Relaxed structures: Ir3Ni4

In Ir3Ni4, a fraction x of the Ni atoms was replaced by Fe. Every composition used one cell of 14 atoms with 8 of these sites, and the atoms and the lattice relaxed.

Ir3Ni4 (I4/mmm), relaxed in PBEsol:
{"group": "I4/mmm", "cell": {"a": 2.653, "c": 23.979}, "sites": [["Ir", "2a", 0, 0, 0], ["Ir", "4e", 0, 0, 0.2895], ["Ni", "4e", 0, 0, 0.1379], ["Ni", "4e", 0, 0, 0.4286]]}

Ir6Fe3Ni5 (Amm2), spin-polarized, relaxed in r2SCAN (doubtful):
{"group": "Amm2", "cell": {"a": 3.788, "b": 3.777, "c": 24.677}, "sites": [["Fe", "2a", 0, 0, 0.1378], ["Fe", "2a", 0, 0, 0.8606], ["Fe", "2b", 0.5, 0, 0.9297], ["Ir", "2a", 0, 0, 0.289], ["Ir", "2a", 0, 0, 0.7102], ["Ir", "2a", 0, 0, 0.9996], ["Ir", "2b", 0.5, 0, 0.2112], ["Ir", "2b", 0.5, 0, 0.5009], ["Ir", "2b", 0.5, 0, 0.7879], ["Ni", "2a", 0, 0, 0.4283], ["Ni", "2a", 0, 0, 0.5724], ["Ni", "2b", 0.5, 0, 0.0729], ["Ni", "2b", 0.5, 0, 0.3612], ["Ni", "2b", 0.5, 0, 0.6382]]}

Ir3Fe2Ni2 (Cmcm), spin-polarized, relaxed in r2SCAN (doubtful):
{"group": "Cmcm", "cell": {"a": 3.81, "b": 24.641, "c": 3.785}, "sites": [["Fe", "4c", 0, 0.1789, 0.25], ["Fe", "4c", 0, 0.3893, 0.75], ["Ir", "4c", 0, 0.0383, 0.25], ["Ir", "4c", 0, 0.2501, 0.75], ["Ir", "4c", 0, 0.4607, 0.25], ["Ni", "4c", 0, 0.1113, 0.75], ["Ni", "4c", 0, 0.3225, 0.25]]}

Ir3Fe3Ni (Cmcm), spin-polarized, not the ground state, relaxed in r2SCAN (doubtful):
{"group": "Cmcm", "cell": {"a": 3.904, "b": 23.718, "c": 3.903}, "sites": [["Fe", "4c", 0, 0.113, 0.75], ["Fe", "4c", 0, 0.1805, 0.25], ["Fe", "4c", 0, 0.3871, 0.75], ["Ir", "4c", 0, 0.0403, 0.25], ["Ir", "4c", 0, 0.25, 0.75], ["Ir", "4c", 0, 0.4604, 0.25], ["Ni", "4c", 0, 0.323, 0.25]]}

Ir3Fe4 (I4/mmm), spin-polarized, relaxed in PBEsol:
{"group": "I4/mmm", "cell": {"a": 2.799, "c": 22.17}, "sites": [["Fe", "4e", 0, 0, 0.1344], ["Fe", "4e", 0, 0, 0.4265], ["Ir", "2a", 0, 0, 0], ["Ir", "4e", 0, 0, 0.2928]]}

Ir3Fe4 (I4/mmm), spin-polarized, relaxed in r2SCAN (doubtful):
{"group": "I4/mmm", "cell": {"a": 2.863, "c": 22.384}, "sites": [["Fe", "4e", 0, 0, 0.1374], ["Fe", "4e", 0, 0, 0.4283], ["Ir", "2a", 0, 0, 0], ["Ir", "4e", 0, 0, 0.2921]]}
